Computed properties of Hg2SnGeAs4 (I-42m)

This crystal was built from Cd2SnGeAs4 (I-42m) by replacing Cd by Hg.

Method
We optimised the atoms and lattice with plane-wave r2SCAN in our DFT code, keeping the symmetry. For comparison we relaxed it with the hybrid HSE06 (our DFT code), PBEsol (our DFT code) and the machine-learned potential PET-MAD-S 1.6.

Computing times, on virtual CPUs of a shared AMD EPYC server
Method | k-points | One run
r2SCAN (our DFT code) | 8×8×8 | 2.3 min on 1 CPU
PBEsol (our DFT code) | 8×8×8 | 82 s on 1 CPU
LAK (VASP) | 8×8×8 | not given
MS1 (VASP) | 8×8×8 | not given
HSE06 (our DFT code) | 7×7×7 | 71 s on 12 CPUs
HSEsol (our DFT code) | 7×7×7 | 63 s on 12 CPUs
PET-MAD-S 1.6 | n/a | under 1 s on 1 CPU
One run is the wall time to compute the 8-atom cell from scratch, at fixed geometry with those k-points, plus any analysis of its bands, orbitals and charges, which differs between methods.

HSE06 tends to make a metal's bands too wide and its moments too large, so a GGA is often nearer to measurement. The density of states is a broadened average over interpolated bands, and can be 20% or more from the value at the Fermi level itself.

Properties
Property | Method and value
Formation energy (eV/atom) | r2SCAN gives 0.008, HSE06 gives −0.017, PBEsol gives 0.049, PET-MAD-S 1.6 gives −0.001
Volume per atom (Å³) | r2SCAN gives 26.99, HSE06 gives 26.91, PBEsol gives 26.69, PET-MAD-S 1.6 gives 26.95
Bulk modulus (GPa) | PBEsol gives 58, PET-MAD-S 1.6 gives 60
Density of states within 0.4 eV of E_F (states/eV per atom) | r2SCAN gives 0.15, HSE06 gives 0.08, PBEsol gives 0.20
Shear modulus (GPa) | PBEsol gives 22, PET-MAD-S 1.6 gives 25
Debye temperature from elasticity (K) | PBEsol gives 197, PET-MAD-S 1.6 gives 211

It has no band gap in r2SCAN. It has none in HSE06 or HSEsol either.

Stability
At 0 K, r2SCAN finds no imaginary vibration at the zone centre.

Structure
The crystal is tetragonal (I-42m). Its primitive cell in extended XYZ format, in Å:
8
Lattice="-2.9635 2.9635 6.1458 2.9635 -2.9635 6.1458 2.9635 2.9635 -6.1458" pbc="T T T"
Ge 0 0 6.146
As 1.398 -1.398 4.655
As 1.565 1.565 1.491
As -1.398 1.398 4.655
As 1.398 1.398 7.637
Hg 2.964 0 3.073
Hg 0 2.964 3.073
Sn 0 0 0